Orthorhombic Mg2ZnAl from first principles

Mg2ZnAl was derived from Mg2CuAl (P63/mmc) by replacing Cu by Zn, then relaxing it anew from a structure of space group Amm2.

We optimised the atoms and lattice with plane-wave r2SCAN in VASP, keeping the symmetry. We then ran the hybrid HSE06 (VASP) on the result. For comparison we relaxed it with PBEsol (VASP) and the machine-learned potential PET-OMat-S.

Computing times, on virtual CPUs of a shared Intel Xeon server
Method | k-points | One run
r2SCAN (VASP) | 8×11×11 | not given
r2SCAN (GPAW) | 8×11×11 | 2.3 min on 8 CPUs
PBEsol (VASP) | 8×11×11 | not given
r2SCAN+D4 (VASP) | 8×11×11 | not given
HSE06 (VASP) | 8×10×10 | not given
HSEsol (VASP) | 8×10×10 | not given
PET-OMat-S | n/a | under 1 s on 1 CPU
One run is the wall time to compute the 4-atom cell from scratch, at fixed geometry with those k-points, plus any analysis of its bands, orbitals and charges, which differs between methods. HSE06 (VASP) takes its exact exchange from every second k-point along each axis. HSEsol (VASP) takes its exact exchange from every second k-point along each axis.

The Fermi velocity is from interpolated bands, which at times puts it 10 to 20% too low. HSE06 tends to make a metal's bands too wide and its moments too large, so a GGA is often nearer to measurement. The density of states is a broadened average over interpolated bands, and can be 20% or more from the value at the Fermi level itself.

data_Mg2ZnAl
_symmetry_space_group_name_H-M 'Amm2'
_symmetry_Int_Tables_number 38
_cell_length_a 4.376
_cell_length_b 3.193
_cell_length_c 10.622
_cell_angle_alpha 90
_cell_angle_beta 90
_cell_angle_gamma 90
loop_
_atom_site_label
_atom_site_fract_x
_atom_site_fract_y
_atom_site_fract_z
Mg1 0 0 0.0007
Mg2 0.5 0 0.3332
Al1 0.5 0 0.6031
Zn1 0 0 0.7359

Property | r2SCAN | HSE06 | PBEsol | PET-OMat-S
Formation energy (eV/atom) | −0.032 | n/a | −0.029 | −0.037
Volume per atom (Å³) | 18.55 | n/a | 18.57 | 18.93
Bulk modulus (GPa) | n/a | n/a | 54 | 49
Density of states at E_F (states/eV per atom) | 0.35 | 0.29 | 0.38 | n/a
Shear modulus (GPa) | n/a | n/a | 26 | 20
Debye temperature from elasticity (K) | n/a | n/a | 359 | 317
Highest phonon at Γ (cm⁻¹) | n/a | n/a | 307 | 285
Mean Fermi velocity (10⁵ m/s) | 9.6 | 11.5 | 9.2 | n/a

It has no band gap in r2SCAN. It has none in HSE06 or HSEsol either.

At 0 K, PBEsol finds no imaginary vibration at the zone centre, though PET-OMat-S finds it unstable, with imaginary vibration in a supercell of 64 atoms (down to 50i cm⁻¹).